Relaxed structures: V2AlC

In V2AlC, one C atom in 8 was replaced by Se or Br. All runs used one cell of 32 atoms, in which the atoms and the lattice relaxed.

Se substituting for C in V2AlC (P63/mmc), 1 in 8, relaxed in r2SCAN:
{"group": "P-3m1", "cell": {"a": 5.877, "c": 13.217}, "sites": [["Al", "2d", "1/3", "2/3", 0.7409], ["Al", "6i", 0.169, 0.3381, 0.253], ["C", "1b", 0, 0, 0.5], ["C", "3e", 0, 0.5, 0], ["C", "3f", 0, 0.5, 0.5], ["Se", "1a", 0, 0, 0], ["V", "2d", "1/3", "2/3", 0.0839], ["V", "2d", "1/3", "2/3", 0.4168], ["V", "6i", 0.1662, 0.3325, 0.5831], ["V", "6i", 0.1836, 0.3673, 0.9048]]}

Se substituting for C in V2AlC (P63/mmc), 1 in 8, relaxed in PBEsol:
{"group": "P-3m1", "cell": {"a": 5.859, "c": 13.124}, "sites": [["Al", "2d", "1/3", "2/3", 0.7408], ["Al", "6i", 0.1689, 0.3378, 0.253], ["C", "1b", 0, 0, 0.5], ["C", "3e", 0, 0.5, 0], ["C", "3f", 0, 0.5, 0.5], ["Se", "1a", 0, 0, 0], ["V", "2d", "1/3", "2/3", 0.0836], ["V", "2d", "1/3", "2/3", 0.4172], ["V", "6i", 0.1662, 0.3325, 0.5828], ["V", "6i", 0.1838, 0.3676, 0.9053]]}

Se substituting for C in V2AlC (P63/mmc), 1 in 8, relaxed in r2SCAN+SOC:
{"group": "P-3m1", "cell": {"a": 5.876, "c": 13.218}, "sites": [["Al", "2d", "1/3", "2/3", 0.7409], ["Al", "6i", 0.169, 0.3381, 0.253], ["C", "1b", 0, 0, 0.5], ["C", "3e", 0, 0.5, 0], ["C", "3f", 0, 0.5, 0.5], ["Se", "1a", 0, 0, 0], ["V", "2d", "1/3", "2/3", 0.0838], ["V", "2d", "1/3", "2/3", 0.4168], ["V", "6i", 0.1662, 0.3324, 0.5831], ["V", "6i", 0.1836, 0.3672, 0.9047]]}

Br substituting for C in V2AlC (P63/mmc), 1 in 8, relaxed in r2SCAN:
{"group": "P-3m1", "cell": {"a": 5.84, "c": 13.419}, "sites": [["Al", "2d", "1/3", "2/3", 0.7366], ["Al", "6i", 0.1694, 0.3388, 0.255], ["Br", "1a", 0, 0, 0], ["C", "1b", 0, 0, 0.5], ["C", "3e", 0, 0.5, 0], ["C", "3f", 0, 0.5, 0.5], ["V", "2d", "1/3", "2/3", 0.082], ["V", "2d", "1/3", "2/3", 0.4171], ["V", "6i", 0.1662, 0.3324, 0.5824], ["V", "6i", 0.1897, 0.3793, 0.8995]]}

Br substituting for C in V2AlC (P63/mmc), 1 in 8, relaxed in PBEsol:
{"group": "P-3m1", "cell": {"a": 5.826, "c": 13.271}, "sites": [["Al", "2d", "1/3", "2/3", 0.7379], ["Al", "6i", 0.1691, 0.3382, 0.2544], ["Br", "1a", 0, 0, 0], ["C", "1b", 0, 0, 0.5], ["C", "3e", 0, 0.5, 0], ["C", "3f", 0, 0.5, 0.5], ["V", "2d", "1/3", "2/3", 0.0828], ["V", "2d", "1/3", "2/3", 0.4174], ["V", "6i", 0.1662, 0.3324, 0.5824], ["V", "6i", 0.1875, 0.375, 0.9012]]}

Br substituting for C in V2AlC (P63/mmc), 1 in 8, relaxed in r2SCAN+SOC:
{"group": "P-3m1", "cell": {"a": 5.838, "c": 13.423}, "sites": [["Al", "2d", "1/3", "2/3", 0.7366], ["Al", "6i", 0.1694, 0.3388, 0.255], ["Br", "1a", 0, 0, 0], ["C", "1b", 0, 0, 0.5], ["C", "3e", 0, 0.5, 0], ["C", "3f", 0, 0.5, 0.5], ["V", "2d", "1/3", "2/3", 0.0819], ["V", "2d", "1/3", "2/3", 0.4171], ["V", "6i", 0.1662, 0.3324, 0.5824], ["V", "6i", 0.1897, 0.3794, 0.8994]]}
